Relaxed structures from a DFT study of interstitial Ta in Ga2O3 (C2/m)

They can include metastable forms and reference structures, such as a clean host or a free molecule. Learned potentials proposed many of the starting structures, and made any amorphous part.

A periodic cell (Ga64O96Ta, charge +5), relaxed in r2SCAN:
161
Lattice="0 -12.1589 0 10.8679 0 5.6456 -2.7772 -6.0795 11.2817" pbc="T T T"
Ta -0.002 -9.122 0.019
O -0.299 -4.585 1.364
O -0.298 -1.497 1.359
Ga 0.679 -12.127 1.649
Ga 0.678 -6.115 1.651
Ga 0.682 -3.04 1.655
O 3.492 -10.497 2.187
Ga 2.183 -9.117 2.232
O 3.494 -7.74 2.19
O 3.542 -4.583 2.211
O 3.545 -1.495 2.21
O 1.169 -12.105 3.408
O 1.175 -6.134 3.408
O 1.193 -3.039 3.41
O 1.023 -9.119 3.523
Ga 3.996 -10.7 4.017
Ga 3.993 -7.531 4.02
Ga 4.06 -4.551 3.975
Ga 4.062 -1.522 3.974
O 5.088 -12.135 4.205
O 4.91 -9.116 4.186
O 5.083 -6.096 4.207
O 5.061 -3.037 4.253
Ga 0.837 -13.679 4.558
Ga 6.969 -12.213 4.635
Ga 6.965 -6.031 4.638
Ga 0.837 -4.557 4.558
Ga 6.965 -3.043 4.583
Ga 0.737 -10.664 4.655
Ga 0.737 -7.574 4.655
Ga 6.576 -9.122 4.889
O 2.715 -13.658 5.259
O 8.819 -12.096 5.308
O 2.667 -10.639 5.276
O 8.912 -9.122 5.28
O 2.666 -7.602 5.28
O 8.82 -6.144 5.31
O 2.715 -4.578 5.26
O 8.837 -3.041 5.287
O 0.644 -12.163 5.972
O 6.716 -10.637 6.037
O 0.614 -9.12 6.021
O 6.715 -7.597 6.028
O 0.644 -6.076 5.971
O 6.782 -4.563 5.993
O 0.669 -3.041 5.97
O 6.784 -1.516 5.992
Ga 2.538 -3.042 6.644
Ga 2.519 -12.169 6.675
Ga 2.499 -9.121 6.693
Ga 2.519 -6.072 6.678
Ga 8.669 -4.529 6.69
Ga 8.67 -1.55 6.692
Ga 8.532 -10.731 6.842
Ga 8.533 -7.506 6.843
O 10.518 -10.578 6.95
O 4.443 -9.119 6.941
O 10.516 -7.662 6.949
O -1.647 -13.681 7.042
O 4.431 -12.181 6.983
O -1.713 -10.643 7.013
O -1.714 -7.603 7.012
O 4.43 -6.057 6.983
O -1.649 -4.566 7.044
O 4.435 -3.04 7.019
Ga -0.651 -15.203 7.289
Ga 5.446 -13.688 7.303
Ga -0.692 -12.139 7.263
Ga -0.728 -9.123 7.316
Ga -0.691 -6.107 7.26
Ga 5.445 -4.55 7.304
Ga 5.337 -10.656 7.39
Ga 5.34 -7.581 7.384
O 2.156 -13.69 7.821
O 2.198 -10.649 7.836
O 8.25 -9.117 7.835
O 2.195 -7.594 7.837
O 2.157 -4.553 7.824
O 8.299 -3.04 7.848
O 8.251 -12.231 7.896
O 8.249 -6.007 7.897
O -0.174 -12.098 9.031
O -0.174 -6.153 9.028
O -0.175 -15.205 9.098
O 5.874 -13.674 9.085
O 5.925 -10.633 9.106
O -0.215 -9.124 9.075
O 5.924 -7.611 9.102
O 5.876 -4.569 9.085
Ga 2.745 -13.664 9.536
Ga 2.744 -4.585 9.54
Ga 2.63 -10.634 9.618
Ga 8.735 -9.119 9.638
Ga 2.631 -7.616 9.617
Ga 8.814 -3.039 9.604
Ga 8.778 -12.184 9.66
Ga 8.775 -6.056 9.662
O 9.799 -13.679 9.911
O 3.648 -12.138 9.939
O 9.732 -10.641 9.884
O 3.641 -9.125 9.905
O 9.732 -7.597 9.882
O 3.648 -6.111 9.939
O 9.798 -4.56 9.912
O -2.449 -16.649 9.984
O 3.63 -15.204 10
O -2.453 -13.755 9.982
Ga -0.463 -16.817 10.084
Ga -0.46 -13.594 10.09
Ga 5.582 -15.201 10.23
Ga 5.561 -12.154 10.249
Ga -0.586 -10.614 10.231
Ga -0.588 -7.635 10.232
Ga 5.561 -6.092 10.247
Ga 5.542 -9.122 10.282
O 1.365 -16.726 10.897
O 7.47 -15.201 10.895
O 1.365 -13.688 10.893
O 7.44 -12.158 10.95
O 1.296 -10.652 10.933
O 1.297 -7.597 10.932
O 7.414 -9.122 10.955
O 7.439 -6.087 10.951
O 5.416 -13.679 11.641
O -0.738 -12.234 11.619
O -0.753 -9.122 11.637
O -0.738 -6.011 11.617
O 5.417 -4.565 11.64
O -0.84 -15.197 11.666
O 5.368 -10.663 11.666
O 5.368 -7.586 11.664
Ga 1.536 -15.205 12.027
Ga 7.349 -13.656 12.259
Ga 1.117 -12.114 12.294
Ga 1.118 -9.12 12.342
Ga 1.123 -6.127 12.286
Ga 7.346 -4.591 12.263
Ga 7.248 -10.642 12.366
Ga 7.247 -7.606 12.366
O 3.001 -12.189 12.721
O 3.021 -9.123 12.67
O 3.007 -6.058 12.722
O 3.186 -15.203 12.759
Ga 4.106 -16.787 12.919
Ga 4.103 -13.618 12.918
Ga 4.021 -10.638 12.95
Ga 4.023 -7.609 12.95
O 7.048 -15.203 13.379
O 6.915 -12.218 13.515
O 6.894 -9.124 13.515
O 6.908 -6.029 13.516
O 4.611 -16.573 14.746
Ga 5.941 -15.195 14.713
O 4.613 -13.82 14.744
O 4.541 -10.664 14.712
O 4.543 -7.581 14.713
Ga 7.404 -12.197 15.275
Ga 7.402 -9.124 15.27
Ga 7.403 -6.044 15.274
O 8.383 -10.667 15.565
O 8.381 -7.576 15.561

A periodic cell (Ga32O48Ta, charge +5), relaxed in HSE06:
81
Lattice="7.5168 1.5199 -5.6385 -6.1282 7.5993 -0.0024 4.7396 7.5993 5.6432" pbc="T T T"
O 3.406 6.088 -5.246
Ga 5.201 2.94 -4.456
Ga 5.209 6.178 -4.429
O 7.175 3.108 -4.312
O 1.095 7.658 -4.281
Ga 2.079 9.178 -3.975
Ga 2.022 6.136 -3.936
O 4.94 1.454 -3.369
O 4.94 4.561 -3.442
O 4.934 7.684 -3.36
O 2.609 6.13 -2.214
O 8.702 7.573 -2.206
O 2.505 9.167 -2.2
O 2.605 3.028 -2.132
O 2.431 12.159 -2.084
Ga 5.542 4.569 -1.713
Ga -0.595 9.045 -1.654
Ga -0.657 6.004 -1.616
Ga 5.471 7.634 -1.601
Ga 5.45 10.603 -1.615
O 6.508 9.152 -1.393
O 6.341 12.185 -1.406
O 0.358 4.469 -1.269
O 6.427 6.108 -1.34
O 0.329 7.523 -1.308
O 0.264 10.614 -1.276
Ga 2.334 1.411 -1.153
Ga 2.342 4.649 -1.124
Ga 2.233 7.628 -1.05
Ga 8.309 6.109 -0.968
Ga 8.394 9.056 -1.006
Ga 2.178 10.612 -0.951
Ga 8.006 12.14 -0.724
O 4.16 4.55 -0.357
O 4.104 10.626 -0.375
O -2.033 6.04 -0.315
O 4.111 7.599 -0.332
O -1.978 9.101 -0.34
O 10.222 9.151 -0.328
O 4.102 13.694 -0.338
Ta 0.019 3.036 0.045
O 1.945 3.041 0.435
O 2.071 6.025 0.389
O -4.059 7.641 0.369
O 8.184 7.582 0.39
O 2.069 9.085 0.385
O 8.132 10.634 0.424
O 2.066 12.163 0.412
Ga -1.801 10.642 0.769
Ga -2.199 7.588 1.046
Ga 3.985 9.071 1.019
Ga 3.99 12.174 0.995
Ga 3.907 6.122 1.07
Ga 3.93 15.155 1.106
O -0.34 4.501 1.32
O 5.893 12.17 1.348
O 5.865 9.079 1.4
O 5.796 6.03 1.456
O -0.313 7.579 1.45
O -0.153 10.604 1.481
Ga 0.688 6.027 1.669
Ga 6.824 7.554 1.66
Ga 0.756 9.025 1.672
Ga 0.741 12.187 1.676
Ga 6.75 10.618 1.775
O 3.721 10.624 2.114
O 3.511 4.421 2.233
O -2.612 9.273 2.218
O 3.593 7.611 2.264
Ga -3.922 10.646 2.27
O 3.651 13.615 2.252
Ga 2.615 10.631 3.445
O 1.229 15.11 3.417
O 1.291 9.255 3.475
O 1.289 12 3.478
Ga 4.088 7.645 4.029
Ga -2.082 12.244 4.035
O -1.028 13.698 4.251
O 5.1 9.178 4.384
Ga 0.855 13.684 4.648
O 2.817 10.631 5.284

A periodic cell (Ga32O48Ta, charge +4, net moment 1 μB), relaxed in HSE06:
81
Lattice="7.5168 1.5199 -5.6385 -6.1282 7.5993 -0.0024 4.7396 7.5993 5.6432" pbc="T T T"
O 3.391 6.075 -5.284
Ga 5.286 3.066 -4.697
Ga 5.277 6.047 -4.577
O 7.154 3.014 -4.268
O 1.04 7.577 -4.275
Ga 8.101 4.55 -4.005
Ga 2.017 6.048 -4.03
Ga 2.008 9.1 -4.026
O 4.814 1.499 -3.656
O 4.976 4.506 -3.418
O 4.89 7.53 -3.393
O 2.502 6.058 -2.257
O 2.547 9.109 -2.269
O 2.52 12.152 -2.254
O 8.611 7.61 -2.223
O 2.628 3.025 -2.139
Ga -1.019 9.089 -1.956
Ga 5.516 7.521 -1.69
Ga 5.524 10.653 -1.721
Ga 5.381 4.492 -1.637
Ga -0.746 6.115 -1.638
O 0.287 4.61 -1.396
O 6.394 12.21 -1.402
O 6.414 5.978 -1.338
O 0.187 7.75 -1.278
O 6.382 9.089 -1.322
O 0.187 10.46 -1.279
Ga 2.286 7.562 -1.189
Ga 2.315 10.656 -1.176
Ga 2.186 4.577 -1.068
Ga 8.316 6.066 -1.089
Ga 2.138 1.526 -1.006
Ga 8.282 9.083 -0.995
O 4.136 7.596 -0.39
O 10.207 9.093 -0.434
O 4.144 10.61 -0.402
O 4.061 13.635 -0.378
O 4.036 4.594 -0.336
O -2.076 6.079 -0.33
O -1.942 9.132 -0.308
O 2.022 9.114 0.221
O 2.018 6.177 0.327
O 8.155 7.531 0.314
O -4.142 7.624 0.344
O 1.967 3.035 0.363
O 8.144 10.684 0.361
O 2.025 12.061 0.361
Ta 0.06 9.147 0.464
Ga 4.351 9.114 0.76
Ga 3.916 15.15 0.935
Ga 3.912 6.098 0.999
Ga 3.889 12.179 1.045
Ga -2.394 7.499 1.131
Ga -2.425 10.756 1.156
O -0.33 4.575 1.355
O 5.803 6.146 1.434
O -0.401 7.557 1.374
O -0.446 10.743 1.356
O 5.778 12.095 1.412
O 6.005 9.116 1.467
Ga 0.701 6.054 1.645
Ga 6.952 7.568 1.718
Ga 6.925 10.682 1.731
Ga 0.674 12.212 1.66
O 3.461 4.685 2.235
O 3.503 7.8 2.174
O -2.559 9.126 2.179
Ga 2.162 9.166 2.202
O 3.51 10.503 2.208
O 3.562 13.687 2.217
O 1.17 12.15 3.412
O 1.279 15.238 3.488
O 1.054 9.128 3.57
Ga 4.077 7.611 3.988
Ga 4.069 10.689 4.028
Ga -2.105 12.201 3.98
O -1.077 13.704 4.223
O 5.023 9.147 4.252
Ga 0.752 10.692 4.646
Ga 0.831 13.669 4.567
O 2.697 10.664 5.273

A periodic cell (Ga32O48Ta, charge +3), relaxed in HSE06:
81
Lattice="7.5168 1.5199 -5.6385 -6.1282 7.5993 -0.0024 4.7396 7.5993 5.6432" pbc="T T T"
O 3.39 6.102 -5.268
Ga 5.268 3.073 -4.65
Ga 5.307 6.073 -4.567
O 7.149 3.031 -4.273
O 1.039 7.558 -4.28
Ga 1.991 9.1 -4.119
Ga 8.104 4.565 -4.011
Ga 2.008 6.03 -4.032
O 4.835 1.489 -3.611
O 5.002 4.538 -3.394
O 4.944 7.568 -3.41
O 2.647 9.097 -2.426
O 2.518 6.036 -2.269
O 2.525 12.151 -2.261
O 8.624 7.606 -2.197
O 2.601 3.019 -2.125
Ga -1.019 9.079 -1.905
Ga 5.537 7.537 -1.69
Ga 5.541 10.653 -1.706
Ga 5.399 4.491 -1.618
Ga -0.733 6.113 -1.639
O 0.281 4.594 -1.401
O 6.402 12.217 -1.388
O 6.423 5.987 -1.338
Ga 2.325 7.584 -1.287
O 0.21 7.733 -1.305
O 6.418 9.098 -1.333
O 0.204 10.458 -1.294
Ga 2.371 10.601 -1.279
Ga 8.314 6.045 -1.064
Ga 2.119 1.521 -1.019
Ga 2.173 4.579 -1.039
Ga 8.299 9.062 -0.936
O 4.159 7.567 -0.404
O 10.228 9.067 -0.369
O 4.154 10.62 -0.401
O 4.059 13.636 -0.374
O 4.036 4.581 -0.343
O -2.073 6.086 -0.345
O -1.945 9.12 -0.284
O 2.117 9.077 -0.053
O 2.021 6.14 0.316
O 8.141 7.537 0.341
O -4.133 7.622 0.296
O 1.965 3.025 0.364
O 2.017 12.084 0.356
Ta 0.22 9.168 0.47
O 8.128 10.699 0.479
Ga 4.208 9.095 0.791
Ga 3.896 6.093 0.99
Ga 3.864 12.159 1.041
Ga 3.912 15.139 0.966
Ga -2.363 7.546 1.1
Ga -2.401 10.728 1.129
O -0.367 7.586 1.337
O -0.461 10.743 1.313
O -0.303 4.605 1.366
O 5.787 6.119 1.433
O 5.916 9.102 1.443
O 5.752 12.096 1.415
Ga 0.733 6.087 1.664
Ga 6.89 7.57 1.703
Ga 0.673 12.187 1.666
Ga 6.845 10.653 1.763
O 3.466 4.662 2.226
O 3.421 7.812 2.164
O -2.563 9.13 2.2
Ga 1.974 9.264 2.249
O 3.476 10.511 2.218
O 3.557 13.674 2.221
O 1.151 12.138 3.428
O 1.257 15.24 3.46
O 1.18 9.13 3.815
Ga 4.017 7.618 3.959
Ga 4.037 10.681 4.033
Ga -2.112 12.203 3.974
O -1.101 13.72 4.212
O 4.995 9.138 4.252
Ga 0.824 13.676 4.552
Ga 0.746 10.701 4.728
O 2.713 10.698 5.33

A periodic cell (Ga32O48Ta, charge +2, net moment 1 μB), relaxed in HSE06:
81
Lattice="7.5168 1.5199 -5.6385 -6.1282 7.5993 -0.0024 4.7396 7.5993 5.6432" pbc="T T T"
O 3.39 6.104 -5.267
Ga 5.263 3.08 -4.642
Ga 5.305 6.074 -4.563
O 7.147 3.031 -4.277
O 1.038 7.557 -4.288
Ga 1.986 9.1 -4.127
Ga 8.103 4.565 -4.014
Ga 2.006 6.028 -4.037
O 4.841 1.493 -3.618
O 5.002 4.542 -3.388
O 4.944 7.566 -3.409
O 2.649 9.097 -2.436
O 2.513 6.034 -2.273
O 2.52 12.152 -2.265
O 8.623 7.602 -2.196
O 2.6 3.02 -2.121
Ga -1.022 9.078 -1.906
Ga 5.541 7.538 -1.692
Ga 5.54 10.655 -1.703
Ga 5.399 4.489 -1.613
Ga -0.73 6.112 -1.635
O 0.282 4.594 -1.391
O 6.404 12.22 -1.385
O 6.426 5.986 -1.337
Ga 2.336 7.587 -1.294
O 0.213 7.733 -1.31
O 6.421 9.101 -1.337
O 0.203 10.455 -1.303
Ga 2.375 10.597 -1.284
Ga 8.317 6.042 -1.064
Ga 2.113 1.521 -1.018
Ga 2.175 4.58 -1.038
Ga 8.3 9.061 -0.937
O 4.158 7.565 -0.418
O 10.222 9.062 -0.371
O 4.152 10.618 -0.409
O 4.059 13.635 -0.373
O -2.028 3.1 -0.303
O 4.037 4.578 -0.34
O -2.072 6.09 -0.341
O -1.937 9.121 -0.268
O 2.11 9.075 -0.067
O 2.023 6.133 0.315
O 8.138 7.535 0.339
O -4.13 7.624 0.299
O 1.966 3.02 0.366
O 2.015 12.086 0.353
Ta 0.214 9.162 0.473
O 8.124 10.706 0.482
Ga 4.209 9.094 0.792
Ga 3.891 6.092 0.996
Ga 3.859 12.161 1.048
Ga 3.91 15.143 0.964
Ga -2.36 7.547 1.104
Ga -2.399 10.723 1.135
O -0.361 7.583 1.346
O -0.452 10.743 1.317
O -0.305 4.605 1.37
O 5.783 6.121 1.432
O 5.921 9.101 1.443
O 5.748 12.096 1.414
Ga 0.736 6.085 1.664
Ga 6.891 7.568 1.704
Ga 0.676 12.192 1.667
Ga 6.839 10.657 1.767
O 3.462 4.655 2.229
O 3.42 7.803 2.155
O -2.562 9.129 2.203
Ga 1.974 9.26 2.247
O 3.479 10.52 2.217
O 3.558 13.682 2.223
O 1.154 12.142 3.43
O 1.264 15.244 3.462
O 1.175 9.133 3.816
Ga 4.01 7.614 3.951
Ga 4.03 10.682 4.03
Ga -2.11 12.207 3.976
O 4.994 9.135 4.25
O -1.092 13.723 4.212
Ga 0.83 13.682 4.55
Ga 0.745 10.704 4.729

A periodic cell (Ga32O48Ta, charge +1), relaxed in HSE06:
81
Lattice="7.5168 1.5199 -5.6385 -6.1282 7.5993 -0.0024 4.7396 7.5993 5.6432" pbc="T T T"
O 3.44 6.129 -5.28
Ga 5.136 3.047 -4.593
Ga 5.331 6.078 -4.595
O 6.951 3.017 -4.507
O 1.138 7.701 -4.27
Ga 2.083 9.303 -4.12
Ga 2.078 6.144 -4.015
O 4.868 1.5 -3.476
O 4.858 4.586 -3.462
O 4.97 7.601 -3.45
O 2.569 3.044 -2.287
O 8.799 7.518 -2.259
Ta 3.557 10.645 -2.253
O 2.513 6.054 -2.232
O 2.691 8.953 -2.21
O 2.73 12.333 -2.199
Ga -0.698 9.094 -1.768
Ga 5.409 4.601 -1.746
Ga -0.673 6.082 -1.669
Ga 5.425 7.615 -1.675
O 6.642 8.984 -1.462
O 0.313 10.652 -1.529
O 6.64 12.268 -1.529
O 0.295 4.553 -1.419
O 6.427 6.083 -1.424
O 0.311 7.614 -1.408
Ga 5.866 10.625 -1.255
Ga 2.235 1.522 -1.146
Ga 2.201 4.538 -1.109
Ga 8.476 9.027 -1.105
Ga 8.307 6.142 -0.993
Ga 2.182 7.511 -1.016
O 4.135 4.56 -0.409
O -1.999 6.08 -0.379
O 4.074 7.62 -0.361
O 10.227 9.045 -0.401
O -1.979 9.136 -0.445
O 3.405 10.633 -0.26
O 4.106 13.64 -0.338
Ga 1.493 10.636 -0.124
O 2.073 3.065 0.203
O -4.054 7.589 0.217
O 2.041 6.018 0.349
O 8.188 7.599 0.343
O 8.096 10.663 0.323
O 1.864 8.894 0.51
O 1.857 12.378 0.516
Ga -2.19 7.538 0.94
Ga -2.181 10.651 0.869
Ga 3.887 6.09 1.045
Ga 3.98 15.219 1.035
Ga 3.825 9.092 1.095
Ga 3.844 12.217 1.103
O 5.773 9.197 1.221
O -0.09 10.624 1.218
O 5.801 12.203 1.249
O -0.273 4.41 1.371
O 5.758 6.198 1.353
O -0.33 7.453 1.376
Ga 0.696 2.812 1.499
Ga 6.808 7.693 1.585
Ga 6.772 10.697 1.641
Ga 0.694 5.93 1.653
Ga 0.55 8.95 1.842
Ga 0.514 12.309 1.835
O 3.74 4.495 2.146
O -2.447 9.132 2.05
O 3.546 7.59 2.221
O 3.56 10.657 2.208
O 3.627 13.733 2.21
O 1.146 15.222 3.343
O 1.261 12.252 3.448
O 1.209 9.115 3.488
Ga 4.071 7.587 3.975
Ga 4.039 10.635 3.985
Ga -2.1 12.129 3.971
O 5.052 9.122 4.183
O -1.099 13.652 4.227
Ga 0.919 10.729 4.598
Ga 0.813 13.718 4.584
O 2.69 10.699 5.25

A periodic cell (Ga32O48Ta, charge +5), relaxed in DD-RSH-CAM:
81
Lattice="7.5168 1.5199 -5.6385 -6.1282 7.5993 -0.0024 4.7396 7.5993 5.6432" pbc="T T T"
O 3.41 6.081 -5.239
Ga 5.206 2.935 -4.462
Ga 5.212 6.179 -4.434
O 7.171 3.103 -4.33
O 1.104 7.655 -4.288
Ga 2.073 9.179 -3.976
Ga 2.016 6.131 -3.936
O 4.98 1.453 -3.372
O 4.97 4.56 -3.449
O 4.974 7.681 -3.364
O 2.571 6.131 -2.209
O 8.66 7.57 -2.2
O 2.472 9.169 -2.198
O 2.578 3.029 -2.128
O 2.464 12.161 -2.062
Ga 5.543 4.569 -1.714
Ga -0.587 9.052 -1.651
Ga -0.65 6.007 -1.613
Ga 5.479 7.629 -1.601
Ga 5.447 10.603 -1.61
O 6.501 9.153 -1.386
O 6.332 12.182 -1.39
O 0.366 4.477 -1.252
O 6.427 6.102 -1.335
O 0.322 7.527 -1.299
O 0.27 10.621 -1.283
Ga 2.332 1.412 -1.145
Ga 2.34 4.651 -1.116
Ga 8.308 6.105 -0.96
Ga 2.228 7.632 -1.049
Ga 8.386 9.05 -1.002
Ga 2.183 10.615 -0.946
Ga 8 12.139 -0.717
O 4.154 4.542 -0.366
O 4.102 10.621 -0.376
O -2.043 6.042 -0.328
O 4.109 7.601 -0.341
O -1.982 9.107 -0.347
O 10.213 9.15 -0.345
O 4.099 13.7 -0.334
Ta 0.019 3.034 0.04
O 1.936 3.041 0.443
O 2.079 6.028 0.405
O -4.049 7.638 0.382
O 8.188 7.58 0.4
O 2.073 9.081 0.387
O 8.141 10.642 0.431
O 2.069 12.167 0.421
Ga -1.804 10.642 0.765
Ga -2.194 7.585 1.042
Ga 3.988 9.074 1.014
Ga 3.988 12.172 0.994
Ga 3.912 6.127 1.066
Ga 3.938 15.154 1.105
O -0.346 4.504 1.301
O 5.801 6.032 1.448
O -0.307 7.582 1.443
O 5.868 9.085 1.394
O 5.892 12.165 1.35
O -0.148 10.607 1.459
Ga 0.68 6.024 1.668
Ga 6.818 7.558 1.66
Ga 0.752 9.031 1.664
Ga 0.738 12.187 1.671
Ga 6.751 10.619 1.775
O 3.696 10.624 2.101
O 3.527 4.413 2.238
O -2.598 9.28 2.221
O 3.635 7.613 2.259
Ga -3.907 10.646 2.268
O 3.687 13.616 2.252
Ga 2.585 10.628 3.435
O 1.191 15.113 3.422
O 1.268 9.262 3.469
O 1.268 11.993 3.476
Ga 4.096 7.645 4.03
Ga -2.085 12.238 4.041
O -1.035 13.692 4.257
O 5.109 9.172 4.399
Ga 0.849 13.687 4.653
O 2.827 10.63 5.267

A periodic cell (Ga32O48Ta, charge +4, net moment 1 μB), relaxed in DD-RSH-CAM:
81
Lattice="7.5168 1.5199 -5.6385 -6.1282 7.5993 -0.0024 4.7396 7.5993 5.6432" pbc="T T T"
O 3.395 6.059 -5.278
Ga 5.298 3.065 -4.702
Ga 5.28 6.038 -4.586
O 7.166 3.012 -4.27
O 1.05 7.585 -4.284
Ga 8.105 4.545 -3.994
Ga 2.019 6.058 -4.028
Ga 2.01 9.103 -3.998
O 4.848 1.503 -3.659
O 5.002 4.5 -3.422
O 4.916 7.521 -3.397
O 2.46 6.076 -2.246
O 8.576 7.606 -2.228
O 2.493 9.114 -2.221
O 2.479 12.146 -2.233
O 2.58 3.034 -2.149
Ga -1.002 9.099 -1.962
Ga 5.517 7.526 -1.688
Ga 5.523 10.648 -1.727
Ga 5.383 4.502 -1.637
Ga -0.747 6.116 -1.636
O 0.282 4.616 -1.382
O 6.394 12.196 -1.402
O 6.407 5.986 -1.332
O 0.172 7.754 -1.276
O 6.387 9.092 -1.335
O 0.171 10.467 -1.276
Ga 2.278 7.561 -1.152
Ga 2.18 4.581 -1.077
Ga 8.308 6.074 -1.082
Ga 2.308 10.664 -1.133
Ga 2.146 1.526 -0.998
Ga 8.289 9.086 -1.011
O 4.021 4.613 -0.355
O 4.133 7.612 -0.388
O 10.206 9.093 -0.448
O 4.145 10.6 -0.404
O 4.062 13.636 -0.383
O -2.093 6.066 -0.348
O -1.984 9.134 -0.343
O 2.023 6.193 0.345
O 8.167 7.533 0.318
O 2 9.131 0.309
O 8.159 10.681 0.346
O 1.973 3.041 0.377
O -4.141 7.617 0.369
Ta 0.008 9.138 0.445
O 2.038 12.063 0.379
Ga 4.369 9.118 0.757
Ga 3.926 15.158 0.927
Ga 3.919 6.093 0.996
Ga 3.904 12.194 1.043
Ga -2.398 7.484 1.125
Ga -2.422 10.759 1.148
O -0.424 7.528 1.338
O -0.455 10.76 1.32
O -0.327 4.561 1.35
O 5.811 6.146 1.418
O 6.026 9.12 1.434
O 5.791 12.104 1.401
Ga 0.68 6.049 1.639
Ga 6.949 7.569 1.71
Ga 6.928 10.687 1.713
Ga 0.661 12.208 1.656
O 3.5 4.679 2.231
O 3.541 7.801 2.188
O -2.527 9.122 2.166
Ga 2.219 9.159 2.208
O 3.54 10.502 2.221
O 3.599 13.695 2.213
O 1.127 12.144 3.413
O 1.066 9.127 3.527
O 1.225 15.227 3.487
Ga 4.099 7.609 4.003
Ga 4.088 10.686 4.039
Ga -2.096 12.19 3.982
O -1.082 13.692 4.236
O 5.03 9.146 4.272
Ga 0.754 10.68 4.638
Ga 0.821 13.66 4.571
O 2.699 10.655 5.266

A periodic cell (Ga32O48Ta, charge +3), relaxed in DD-RSH-CAM:
81
Lattice="7.5168 1.5199 -5.6385 -6.1282 7.5993 -0.0024 4.7396 7.5993 5.6432" pbc="T T T"
O 3.395 6.093 -5.255
Ga 5.275 3.074 -4.651
Ga 5.315 6.07 -4.569
O 7.16 3.028 -4.291
O 1.048 7.561 -4.304
Ga 1.995 9.099 -4.123
Ga 8.106 4.56 -4.01
Ga 2.002 6.035 -4.031
O 4.879 1.491 -3.61
O 5.041 4.536 -3.393
O 4.983 7.566 -3.415
O 2.615 9.095 -2.424
O 2.471 6.046 -2.261
O 2.483 12.144 -2.251
O 8.586 7.603 -2.194
O 2.546 3.023 -2.125
Ga -0.989 9.082 -1.904
Ga 5.54 7.542 -1.69
Ga 5.544 10.651 -1.708
Ga 5.409 4.497 -1.615
Ga -0.727 6.112 -1.635
O 0.271 4.592 -1.391
O 6.397 12.211 -1.374
O 6.419 5.993 -1.326
Ga 2.323 7.592 -1.273
O 0.21 7.733 -1.304
O 6.415 9.101 -1.33
O 0.204 10.46 -1.284
Ga 2.371 10.593 -1.273
Ga 8.307 6.047 -1.057
Ga 2.114 1.519 -1.02
Ga 2.165 4.579 -1.038
Ga 8.297 9.062 -0.933
O 4.029 4.579 -0.362
O -2.083 6.085 -0.363
O 4.153 7.574 -0.412
O 10.218 9.065 -0.38
O 4.148 10.616 -0.412
O 4.053 13.643 -0.385
O -1.952 9.117 -0.305
O 2.11 9.085 -0.044
O 2.03 6.132 0.335
O -4.122 7.623 0.306
O 1.976 3.022 0.376
O 8.147 7.544 0.352
O 2.025 12.101 0.38
Ta 0.223 9.158 0.479
O 8.137 10.701 0.498
Ga 4.206 9.098 0.787
Ga 3.899 6.083 0.979
Ga 3.869 12.171 1.038
Ga 3.918 15.147 0.959
Ga -2.351 7.539 1.089
Ga -2.39 10.725 1.119
O -0.366 7.578 1.313
O -0.452 10.744 1.287
O -0.294 4.596 1.358
O 5.787 6.122 1.421
O 5.915 9.107 1.425
O 5.752 12.101 1.41
Ga 0.719 6.084 1.663
Ga 6.877 7.577 1.695
Ga 0.662 12.19 1.67
Ga 6.835 10.656 1.757
O 3.509 4.653 2.219
O 3.436 7.82 2.167
O -2.521 9.127 2.19
O 3.483 10.507 2.223
O 3.597 13.683 2.218
Ga 1.997 9.246 2.271
O 1.105 12.14 3.436
O 1.204 15.236 3.457
O 1.176 9.132 3.825
Ga 4.02 7.617 3.965
Ga 4.038 10.678 4.04
Ga -2.106 12.198 3.975
O -1.109 13.718 4.215
O 4.988 9.137 4.259
Ga 0.814 13.678 4.555
Ga 0.743 10.698 4.738
O 2.708 10.701 5.329

A periodic cell (Ga32O48Ta, charge +1), relaxed in DD-RSH-CAM:
81
Lattice="7.5168 1.5199 -5.6385 -6.1282 7.5993 -0.0024 4.7396 7.5993 5.6432" pbc="T T T"
O 3.449 6.129 -5.266
Ga 5.154 3.049 -4.594
Ga 5.334 6.077 -4.601
O 6.962 3.019 -4.516
O 1.143 7.697 -4.281
Ga 2.081 9.299 -4.135
Ga 2.074 6.141 -4.017
O 4.915 1.503 -3.476
O 4.905 4.584 -3.461
O 5.007 7.597 -3.452
O 2.528 3.047 -2.285
O 8.763 7.519 -2.255
Ta 3.544 10.639 -2.253
O 2.483 6.054 -2.229
O 2.677 8.95 -2.215
O 2.717 12.327 -2.206
Ga -0.694 9.096 -1.758
Ga 5.415 4.593 -1.736
Ga -0.668 6.087 -1.668
Ga 5.437 7.602 -1.674
O 0.306 10.648 -1.486
O 6.627 12.268 -1.474
O 0.284 4.557 -1.41
O 6.429 6.071 -1.416
O 0.31 7.617 -1.397
O 6.637 8.97 -1.424
Ga 5.883 10.614 -1.319
Ga 2.223 1.525 -1.151
Ga 2.189 4.538 -1.106
Ga 8.467 9.019 -1.092
Ga 8.312 6.138 -0.991
Ga 2.184 7.51 -1.014
O -1.994 9.141 -0.458
O 4.126 4.554 -0.417
O -2.004 6.089 -0.39
O 4.072 7.612 -0.37
O 10.219 9.044 -0.413
O 3.395 10.631 -0.261
O 4.102 13.639 -0.348
Ga 1.502 10.638 -0.104
O 2.068 3.072 0.201
O -4.051 7.586 0.211
O 8.116 10.666 0.35
O 2.049 6.021 0.357
O 8.197 7.594 0.352
O 1.877 8.902 0.518
O 1.867 12.371 0.525
Ga -2.189 7.536 0.933
Ga -2.196 10.653 0.858
Ga 3.896 6.089 1.039
Ga 3.983 15.223 1.03
Ga 3.835 9.095 1.087
Ga 3.854 12.22 1.099
O 5.777 9.197 1.225
O -0.068 10.624 1.221
O 5.765 6.195 1.343
O 5.802 12.201 1.261
O -0.269 4.421 1.361
O -0.331 7.461 1.381
Ga 0.688 2.823 1.486
Ga 0.691 5.939 1.647
Ga 6.803 7.689 1.578
Ga 6.77 10.696 1.636
Ga 0.564 8.949 1.829
Ga 0.517 12.312 1.827
O -2.461 9.135 2.023
O 3.773 4.495 2.144
O 3.576 7.594 2.211
O 3.583 10.659 2.202
O 3.659 13.733 2.205
O 1.114 15.226 3.34
O 1.145 9.108 3.502
O 1.208 12.25 3.461
Ga 4.07 7.591 3.973
Ga 4.041 10.64 3.981
Ga -2.09 12.134 3.971
O 5.04 9.125 4.189
O -1.105 13.659 4.229
Ga 0.909 10.73 4.615
Ga 0.807 13.724 4.586
O 2.683 10.702 5.236
